Computed properties of Hf2TaMoSi4 (Pmm2)

Hf2TaMoSi4 was modelled from Ti2TaMoSi4 (Pmm2; itself made from TiSi by substitution) by replacing Ti by Hf.

The DFT code relaxed the cell in PBEsol, with the DFT code's soft PAW datasets, plane waves to 420 eV, Gaussian smearing of 0.1 eV. A copy was also relaxed with the machine-learned potential SevenNet-l3i5 and r2SCAN.

Computing times, on virtual CPUs of a shared Intel Xeon (Granite Rapids) server
Method | k-points | One run
PBEsol | 12×5×7 | 2.8 min on 1 CPU
r2SCAN | 12×5×7 | 2.9 min on 1 CPU
SevenNet-l3i5 | n/a | under 1 s on 1 CPU
One run is the wall time to compute the 8-atom cell from scratch, at fixed geometry with those k-points, plus any analysis of its bands, orbitals and charges, which differs between methods.

A machine-learned potential finds that this structure, once disturbed, distorts and gains at least 81 meV per atom. The density of states is a broadened average over interpolated bands, and can be 20% or more from the value at the Fermi level itself.

data_Hf2TaMoSi4
_symmetry_space_group_name_H-M 'Pmm2'
_symmetry_Int_Tables_number 25
_cell_length_a 3.298
_cell_length_b 7.989
_cell_length_c 4.894
_cell_angle_alpha 90
_cell_angle_beta 90
_cell_angle_gamma 90
loop_
_atom_site_label
_atom_site_fract_x
_atom_site_fract_y
_atom_site_fract_z
Si1 0 0.2437 0.6127
Si2 0.5 0.2624 0.1052
Hf1 0.5 0.5 0.4976
Hf2 0 0 0.9976
Mo1 0 0.5 0.9866
Ta1 0.5 0 0.4885

At 0 K, SevenNet-l3i5 finds it unstable, with imaginary vibration in a supercell of 64 atoms (down to 63i cm⁻¹).

Method | Formation energy (eV/atom) | Volume per atom (Å³) | Bulk modulus (GPa) | Density of states at E_F (states/eV per atom)
PBEsol | −0.384 | 16.12 | n/a | 0.43
SevenNet-l3i5 | −0.406 | 16.91 | 144 | n/a
r2SCAN | −0.336 | 16.47 | n/a | 0.44

It has no band gap in PBEsol.